Relaxed structures: SbTeSe4

The Sb and Te atoms of SbTeSe4 were arranged in different patterns on the sites that they share. All patterns used one cell of 24 atoms with 8 of these sites, and the atoms and the lattice relaxed.

SbTeSe4 (P2/m), relaxed in r2SCAN+D3(BJ) (VASP):
{"group": "P2/m", "cell": {"a": 6.607, "b": 3.863, "c": 6.755, "beta": 110.81}, "sites": [["Sb", "1a", 0, 0, 0], ["Se", "2m", 0.2712, 0, 0.7629], ["Se", "2n", 0.2706, 0.5, 0.2603], ["Te", "1f", 0, 0.5, 0.5]]}

SbTeSe4 (P2/m), relaxed in rev-vdW-DF2 (VASP):
{"group": "P2/m", "cell": {"a": 6.533, "b": 3.891, "c": 6.808, "beta": 111.3}, "sites": [["Sb", "1a", 0, 0, 0], ["Se", "2m", 0.2802, 0, 0.7657], ["Se", "2n", 0.2798, 0.5, 0.2645], ["Te", "1f", 0, 0.5, 0.5]]}

SbTeSe4 (C2/c), relaxed in rev-vdW-DF2 (VASP):
{"group": "C2/c", "cell": {"a": 13.536, "b": 7.833, "c": 12.365, "beta": 100.59}, "sites": [["Sb", "8f", 0.1248, 0.1247, 0.4996], ["Se", "8f", 0.0653, 0.3745, 0.6396], ["Se", "8f", 0.0653, 0.1231, 0.1409], ["Se", "8f", 0.1845, 0.1251, 0.8588], ["Se", "8f", 0.185, 0.3762, 0.3608], ["Te", "8f", 0.1252, 0.3746, 0.0004]]}

SbTeSe4 (C2), relaxed in rev-vdW-DF2 (VASP):
{"group": "C2", "cell": {"a": 13.57, "b": 7.817, "c": 12.364, "beta": 100.25}, "sites": [["Sb", "2a", 0, 0.997, 0], ["Sb", "2b", 0, 0.247, 0.5], ["Sb", "4c", 0.2497, 0.2468, 0.9997], ["Se", "4c", 0.0601, 0.9979, 0.3583], ["Se", "4c", 0.0609, 0.2458, 0.8599], ["Se", "4c", 0.0612, 0.4979, 0.3605], ["Se", "4c", 0.0615, 0.7463, 0.8616], ["Se", "4c", 0.1893, 0.2466, 0.6404], ["Se", "4c", 0.1893, 0.7482, 0.6406], ["Se", "4c", 0.1893, 0.9974, 0.1389], ["Se", "4c", 0.1895, 0.4964, 0.1393], ["Te", "2a", 0, 0.4961, 0], ["Te", "2b", 0, 0.748, 0.5], ["Te", "4c", 0.2496, 0.9975, 0.4991]]}

SbTeSe4 (C2/m), relaxed in r2SCAN+D3(BJ) (VASP):
{"group": "C2/m", "cell": {"a": 6.726, "b": 3.884, "c": 12.615, "beta": 100.19}, "sites": [["Sb", "2c", 0, 0, 0.5], ["Se", "4i", 0.1217, 0, 0.8644], ["Se", "4i", 0.1226, 0.5, 0.3673], ["Te", "2b", 0, 0.5, 0]]}

SbTeSe4 (C2/m), relaxed in rev-vdW-DF2 (VASP):
{"group": "C2/m", "cell": {"a": 6.775, "b": 3.912, "c": 12.428, "beta": 100.41}, "sites": [["Sb", "2c", 0, 0, 0.5], ["Se", "4i", 0.1202, 0, 0.8599], ["Se", "4i", 0.1211, 0.5, 0.3624], ["Te", "2b", 0, 0.5, 0]]}
